Computed properties of K2CaGe2S4 (C2/m)

K2CaGe2S4 was modelled from K2CaSn2S4 (C2/m) by replacing Sn by Ge.

How was it computed?
The geometry is from PBEsol (420 eV cutoff) under symmetry constraints. Single-point runs followed with the hybrid HSE06 and the hybrid RS-DDH+SOC. Values from the machine-learned potential SevenNet-0+D3(BJ) follow a separate relaxation.

Computing times, on virtual CPUs of a shared AMD EPYC server
Method | k-points | One run
PBEsol | 7×7×7 | 67 s on 1 CPU
r2SCAN | 7×7×7 | 47 s on 1 CPU
HSE06 | 4×4×4 | 44 s on 2 CPUs
RS-DDH+SOC | 4×4×4 | 2.4 min on 6 CPUs
SevenNet-0+D3(BJ) | n/a | under 1 s on 1 CPU
One run is the wall time to compute the 9-atom cell from scratch, at fixed geometry with those k-points, plus any analysis of its bands, orbitals and charges, which differs between methods. One run of RS-DDH+SOC leaves out the run for its permittivity.

The cell's proportions changed by 42% as it relaxed. The formation energy's elemental references include the S8 molecule. RS-DDH is a range-separated dielectric-dependent hybrid on PBE, with a quarter of exact exchange within the Thomas-Fermi range and a share 1/ε∞ beyond it. By the cell's electronic permittivity in r2SCAN, 1/ε∞ is 15.7%.

Where are the atoms?
{"space_group": "C2/m (No. 12)", "abc_angstrom": [16.06, 3.799, 8.021], "angles": [90, 117.52, 90], "sites": [["S", "4i", 0.1893, 0, 0.2424], ["S", "4i", 0.451, 0, 0.2006], ["K", "4i", 0.1193, 0, 0.5439], ["Ca", "2a", 0, 0, 0], ["Ge", "4i", 0.6985, 0, 0.0499]]}

What is known of its stability?
At 0 K, PBEsol finds no imaginary vibration at the zone centre, though SevenNet-0+D3(BJ) finds it unstable, with imaginary vibration at the zone centre (down to 55i cm⁻¹).

What does the calculation predict?
Property | Method and value
Band gap (eV) | PBEsol gives 0.86, HSE06 gives 1.41, RS-DDH+SOC gives 1.59
Formation energy (eV/atom) | PBEsol gives −1.080, SevenNet-0+D3(BJ) gives −1.181
Volume per atom (Å³) | PBEsol gives 24.11, SevenNet-0+D3(BJ) gives 24.13
Bulk modulus (GPa) | PBEsol gives 29
Harmonic-mean electron mass (m_e) | PBEsol gives 0.363
Shear modulus (GPa) | PBEsol gives 15
Debye temperature from elasticity (K) | PBEsol gives 253

In PBEsol the gap is indirect; the valence edge is mainly S p and Ge s.